Relaxed structures: YOsGe3

In YOsGe3, every Os atom was replaced by Ru or Rh. Each began in the structure of YOsGe3, and the atoms and the lattice relaxed within its symmetry.

YOsGe3 (I4mm), relaxed in r2SCAN (our DFT code):
{"group": "I4mm", "cell": {"a": 4.361, "c": 10.083}, "sites": [["Ge", "2a", 0, 0, 0.427], ["Ge", "4b", 0, 0.5, 0.2627], ["Os", "2a", 0, 0, 0.6588], ["Y", "2a", 0, 0, 0.999]]}

YOsGe3 (I4mm), relaxed in LDA (GPAW):
{"group": "I4mm", "cell": {"a": 4.297, "c": 9.962}, "sites": [["Ge", "2a", 0, 0, 0.4258], ["Ge", "4b", 0, 0.5, 0.2634], ["Os", "2a", 0, 0, 0.6583], ["Y", "2a", 0, 0, 0.9992]]}

YOsGe3 (I4mm), relaxed in OFR2 (VASP):
{"group": "I4mm", "cell": {"a": 4.348, "c": 10.047}, "sites": [["Ge", "2a", 0, 0, 0.4261], ["Ge", "4b", 0, 0.5, 0.2634], ["Os", "2a", 0, 0, 0.6584], ["Y", "2a", 0, 0, 0.999]]}

YOsGe3 (I4mm), relaxed in MS2 (VASP):
{"group": "I4mm", "cell": {"a": 4.345, "c": 10.045}, "sites": [["Ge", "2a", 0, 0, 0.4255], ["Ge", "4b", 0, 0.5, 0.2627], ["Os", "2a", 0, 0, 0.6581], ["Y", "2a", 0, 0, 0.0012]]}

YOsGe3 (I4mm), relaxed in HSE06 (our DFT code):
{"group": "I4mm", "cell": {"a": 4.348, "c": 10.09}, "sites": [["Ge", "2a", 0, 0, 0.4278], ["Ge", "4b", 0, 0.5, 0.262], ["Os", "2a", 0, 0, 0.6587], ["Y", "2a", 0, 0, 0.9997]]}

YRuGe3 (I4mm), relaxed in PBEsol (our DFT code):
{"group": "I4mm", "cell": {"a": 4.308, "c": 10.017}, "sites": [["Ge", "2a", 0, 0, 0.4269], ["Ge", "4b", 0, 0.5, 0.2626], ["Ru", "2a", 0, 0, 0.659], ["Y", "2a", 0, 0, 0.9991]]}

YRuGe3 (I4mm), relaxed in LDA (GPAW):
{"group": "I4mm", "cell": {"a": 4.27, "c": 9.938}, "sites": [["Ge", "2a", 0, 0, 0.4274], ["Ge", "4b", 0, 0.5, 0.2627], ["Ru", "2a", 0, 0, 0.6591], ["Y", "2a", 0, 0, 0.9983]]}

YRuGe3 (I4mm), relaxed in HSE06 (our DFT code):
{"group": "I4mm", "cell": {"a": 4.315, "c": 10.076}, "sites": [["Ge", "2a", 0, 0, 0.4288], ["Ge", "4b", 0, 0.5, 0.2619], ["Ru", "2a", 0, 0, 0.6593], ["Y", "2a", 0, 0, 0.9983]]}

YRhGe3 (I4mm), relaxed in PBEsol (our DFT code):
{"group": "I4mm", "cell": {"a": 4.316, "c": 9.957}, "sites": [["Ge", "2a", 0, 0, 0.4231], ["Ge", "4b", 0, 0.5, 0.2649], ["Rh", "2a", 0, 0, 0.6585], ["Y", "2a", 0, 0, 0.9987]]}

YRhGe3 (I4mm), relaxed in LDA (GPAW):
{"group": "I4mm", "cell": {"a": 4.28, "c": 9.883}, "sites": [["Ge", "2a", 0, 0, 0.4237], ["Ge", "4b", 0, 0.5, 0.265], ["Rh", "2a", 0, 0, 0.6587], ["Y", "2a", 0, 0, 0.9977]]}

YRhGe3 (I4mm), relaxed in OFR2 (VASP):
{"group": "I4mm", "cell": {"a": 4.329, "c": 9.946}, "sites": [["Ge", "2a", 0, 0, 0.423], ["Ge", "4b", 0, 0.5, 0.2651], ["Rh", "2a", 0, 0, 0.6589], ["Y", "2a", 0, 0, 0.9981]]}

YRhGe3 (I4mm), relaxed in MS2 (VASP):
{"group": "I4mm", "cell": {"a": 4.329, "c": 9.967}, "sites": [["Ge", "2a", 0, 0, 0.423], ["Ge", "4b", 0, 0.5, 0.2644], ["Rh", "2a", 0, 0, 0.6587], ["Y", "2a", 0, 0, 0.9996]]}

YRhGe3 (I4mm), relaxed in HSE06 (our DFT code):
{"group": "I4mm", "cell": {"a": 4.324, "c": 10.023}, "sites": [["Ge", "2a", 0, 0, 0.4245], ["Ge", "4b", 0, 0.5, 0.2646], ["Rh", "2a", 0, 0, 0.659], ["Y", "2a", 0, 0, 0.9976]]}
